Relaxed structures: Ge4Sb4S5Te5

In Ge4Sb4S5Te5, one S atom in 10 (site 4 of 5) was replaced by Cl, As or Se. All runs used one cell of 36 atoms, in which the atoms and the lattice relaxed.

Ge4Sb4S5Te5 (P1), relaxed in rVV10:
36
Lattice="-0.4194 -4.1117 7.0602 0.4312 -4.1128 -7.0601 17.6224 2.0309 0.0665" pbc="T T T"
Ge 9.562 -2.065 -5.037
S 14.419 -2.06 -4.879
Sb 1.016 -4.124 -4.629
S 7.272 -4.117 -4.224
Ge 13.208 -4.121 -3.861
Sb 5.887 -2.064 -3.269
S 10.749 -2.063 -2.84
Te 3.46 -4.127 -2.187
Ge 9.458 -4.115 -1.902
Te 14.582 -4.116 -1.289
Te 14.576 -0.003 -1.289
Sb 1.29 -6.182 -1.019
Sb 1.284 -2.07 -1.019
Te 7.164 -6.18 -0.653
Te 7.158 -2.068 -0.654
Ge 13.056 -6.178 -0.093
Ge 13.05 -2.066 -0.093
S 17.361 -6.216 0.068
S 17.355 -2.104 0.068
Sb 5.047 -4.12 0.324
Sb 5.041 -0.008 0.324
Te 10.615 -4.116 0.747
Te 10.609 -0.004 0.747
Te 3.018 -6.186 1.468
Te 3.012 -2.074 1.468
Ge 9.136 -2.065 2.023
S 13.994 -2.059 2.181
Sb 0.591 -4.124 2.431
S 6.847 -4.116 2.836
Ge 12.783 -4.121 3.199
S 16.927 -4.159 3.53
S 16.922 -0.047 3.53
Sb 5.462 -2.063 3.791
S 10.324 -2.063 4.22
Te 3.035 -4.126 4.873
Ge 9.033 -4.115 5.158

Cl substituting for S (site 4 of 5) in Ge4Sb4S5Te5 (P1), 1 in 10, relaxed in rVV10:
36
Lattice="-0.3957 -4.2291 7.0645 0.4389 -4.1762 -7.0309 17.5414 2.0017 0.0743" pbc="T T T"
Ge 9.494 -2.125 -5.061
S 14.374 -2.081 -4.838
Sb 1.138 -4.248 -4.655
S 7.216 -4.245 -4.167
Ge 13.252 -4.225 -3.835
Sb 5.913 -2.136 -3.254
S 17.332 -0.469 -3.324
Cl 10.818 -2.144 -2.811
Te 3.498 -4.211 -2.183
Ge 9.264 -4.438 -1.734
Te 14.527 -4.231 -1.251
Sb 1.21 -2.265 -1.23
Te 14.495 0.004 -1.248
Sb 1.297 -6.426 -0.974
Te 7.265 -6.357 -0.616
Te 7.132 -2.108 -0.625
Ge 13.033 -2.139 -0.055
Ge 13.002 -6.328 -0.045
S 17.33 -2.191 -0.006
S 17.331 -6.313 0.096
Sb 5.056 -4.197 0.342
Sb 4.921 -0.072 0.336
Te 10.559 -4.239 0.832
Te 10.552 -0.025 0.803
Te 3.051 -6.323 1.462
Te 3.092 -2.221 1.49
Ge 9.043 -2.141 2.049
S 14.009 -2.164 2.218
Sb 0.546 -4.105 2.34
S 6.818 -4.2 2.876
Ge 12.804 -4.242 3.225
S 16.884 -0.098 3.344
Sb 5.39 -2.165 3.787
S 10.211 -2.13 4.311
Te 3.057 -4.266 4.85
Ge 8.881 -4.026 5.294

Se substituting for S (site 4 of 5) in Ge4Sb4S5Te5 (P1), 1 in 10, relaxed in rVV10:
36
Lattice="-0.4176 -4.1178 7.0794 0.4318 -4.123 -7.0817 17.6244 2.0277 0.0692" pbc="T T T"
S 17.786 -2.129 -6.995
Ge 9.542 -2.074 -5.108
S 14.446 -2.068 -4.915
Sb 1.026 -4.136 -4.636
S 7.251 -4.132 -4.233
Ge 13.243 -4.125 -3.892
Sb 5.888 -2.068 -3.277
Se 10.853 -2.07 -2.824
Te 3.453 -4.135 -2.182
Ge 9.433 -4.184 -1.881
Te 14.592 -4.125 -1.306
Te 14.581 -0.005 -1.31
Sb 1.301 -6.198 -1.022
Sb 1.263 -2.078 -1.006
Te 7.139 -6.195 -0.654
Te 7.148 -2.072 -0.656
Ge 13.068 -6.192 -0.109
Ge 13.071 -2.072 -0.101
S 17.358 -2.116 0.083
Sb 5.045 -4.125 0.328
Sb 5.029 -0.012 0.328
Te 10.607 -4.128 0.746
Te 10.602 -0.003 0.747
Te 3.02 -6.202 1.476
Te 3.008 -2.083 1.473
Ge 9.122 -2.071 2.021
S 14.021 -2.064 2.169
Sb 0.597 -4.14 2.442
S 6.831 -4.118 2.849
Ge 12.818 -4.138 3.187
S 16.936 -4.184 3.542
S 16.945 -0.065 3.562
Sb 5.433 -2.066 3.806
S 10.31 -2.069 4.236
Te 3.024 -4.138 4.896
Ge 9.01 -4.07 5.198
